Relaxed structures: Ag2Cr2O7

In Ag2Cr2O7, every Ag atom was replaced by Na, Cu or Au. Each began in the structure of Ag2Cr2O7, and the atoms and the lattice relaxed within its symmetry.

Ag2Cr2O7 (C2/m), relaxed in PBEsol (VASP):
{"group": "C2/m", "cell": {"a": 7.257, "b": 8.988, "c": 4.891, "beta": 104.13}, "sites": [["Ag", "4g", 0, 0.3066, 0], ["Cr", "4i", 0.2154, 0, 0.4079], ["O", "2c", 0, 0, 0.5], ["O", "4i", 0.116, 0.5, 0.2986], ["O", "8j", 0.2259, 0.1495, 0.2201]]}

Na2Cr2O7 (C2/m), relaxed in PBEsol (VASP):
{"group": "C2/m", "cell": {"a": 7.361, "b": 9.28, "c": 4.897, "beta": 102.33}, "sites": [["Cr", "4i", 0.2164, 0, 0.4117], ["Na", "4g", 0, 0.3074, 0], ["O", "2c", 0, 0, 0.5], ["O", "4i", 0.1267, 0.5, 0.3007], ["O", "8j", 0.2351, 0.1431, 0.2303]]}

Cu2Cr2O7 (C2/m), unstable to distortion according to a learned potential, relaxed in PBEsol (VASP):
{"group": "C2/m", "cell": {"a": 7.215, "b": 8.205, "c": 4.971, "beta": 111.34}, "sites": [["Cr", "4i", 0.2084, 0, 0.4084], ["Cu", "4g", 0, 0.3169, 0], ["O", "2c", 0, 0, 0.5], ["O", "4i", 0.0939, 0.5, 0.2779], ["O", "8j", 0.1994, 0.1642, 0.214]]}

Au2Cr2O7 (C2/m), unstable to distortion according to a learned potential, relaxed in PBEsol (VASP):
{"group": "C2/m", "cell": {"a": 8.156, "b": 9.019, "c": 4.781, "beta": 110.57}, "sites": [["Au", "4g", 0, 0.3101, 0], ["Cr", "4i", 0.1894, 0, 0.4179], ["O", "2c", 0, 0, 0.5], ["O", "4i", 0.1337, 0.5, 0.2607], ["O", "8j", 0.1865, 0.1494, 0.217]]}

Au2Cr2O7 (C2/m), held on the lattice of Ag2Cr2O7, relaxed in r2SCAN (VASP):
{"group": "C2/m", "cell": {"a": 7.325, "b": 9.041, "c": 4.897, "beta": 103.2}, "sites": [["Au", "4g", 0, 0.3033, 0], ["Cr", "4i", 0.2154, 0, 0.4121], ["O", "2c", 0, 0, 0.5], ["O", "4i", 0.117, 0.5, 0.2897], ["O", "8j", 0.2186, 0.1511, 0.219]]}

Au2Cr2O7 (C2/m), held on the lattice of Ag2Cr2O7, relaxed in PBEsol (VASP):
{"group": "C2/m", "cell": {"a": 7.257, "b": 8.989, "c": 4.891, "beta": 104.13}, "sites": [["Au", "4g", 0, 0.3061, 0], ["Cr", "4i", 0.2142, 0, 0.4116], ["O", "2c", 0, 0, 0.5], ["O", "4i", 0.1141, 0.5, 0.2869], ["O", "8j", 0.2136, 0.1515, 0.2189]]}
